Relaxed structures: Sr2HgGe

In Sr2HgGe, every Sr atom was replaced by Mg or Ba. Each began in the structure of Sr2HgGe, and the atoms and the lattice relaxed within its symmetry.

Sr2HgGe (Fm-3m), relaxed in LDA (ABINIT):
{"group": "Fm-3m", "cell": {"a": 7.584}, "sites": [["Ge", "4b", 0, 0, 0.5], ["Hg", "4a", 0, 0, 0], ["Sr", "8c", 0.25, 0.25, 0.25]]}

Sr2HgGe (Fm-3m), relaxed in SOGGA11-X (VASP):
{"group": "Fm-3m", "cell": {"a": 7.874}, "sites": [["Ge", "4b", 0, 0, 0.5], ["Hg", "4a", 0, 0, 0], ["Sr", "8c", 0.25, 0.25, 0.25]]}

Mg2HgGe (Fm-3m), relaxed in SOGGA11-X (VASP):
{"group": "Fm-3m", "cell": {"a": 6.898}, "sites": [["Ge", "4b", 0, 0, 0.5], ["Hg", "4a", 0, 0, 0], ["Mg", "8c", 0.25, 0.25, 0.25]]}

Ba2HgGe (Fm-3m), relaxed in PBEsol (Quantum ESPRESSO):
{"group": "Fm-3m", "cell": {"a": 8.054}, "sites": [["Ba", "8c", 0.25, 0.25, 0.25], ["Ge", "4b", 0, 0, 0.5], ["Hg", "4a", 0, 0, 0]]}

Ba2HgGe (Fm-3m), relaxed in LDA (ABINIT):
{"group": "Fm-3m", "cell": {"a": 7.952}, "sites": [["Ba", "8c", 0.25, 0.25, 0.25], ["Ge", "4b", 0, 0, 0.5], ["Hg", "4a", 0, 0, 0]]}

Ba2HgGe (Fm-3m), held on the lattice of Sr2HgGe, relaxed in r2SCAN (VASP):
{"group": "Fm-3m", "cell": {"a": 7.809}, "sites": [["Ba", "8c", 0.25, 0.25, 0.25], ["Ge", "4b", 0, 0, 0.5], ["Hg", "4a", 0, 0, 0]]}

Ba2HgGe (Fm-3m), held on the lattice of Sr2HgGe, relaxed in PBEsol (Quantum ESPRESSO):
{"group": "Fm-3m", "cell": {"a": 7.705}, "sites": [["Ba", "8c", 0.25, 0.25, 0.25], ["Ge", "4b", 0, 0, 0.5], ["Hg", "4a", 0, 0, 0]]}

Ba2HgGe (Fm-3m), held on the lattice of Sr2HgGe, relaxed in LDA (ABINIT):
{"group": "Fm-3m", "cell": {"a": 7.589}, "sites": [["Ba", "8c", 0.25, 0.25, 0.25], ["Ge", "4b", 0, 0, 0.5], ["Hg", "4a", 0, 0, 0]]}
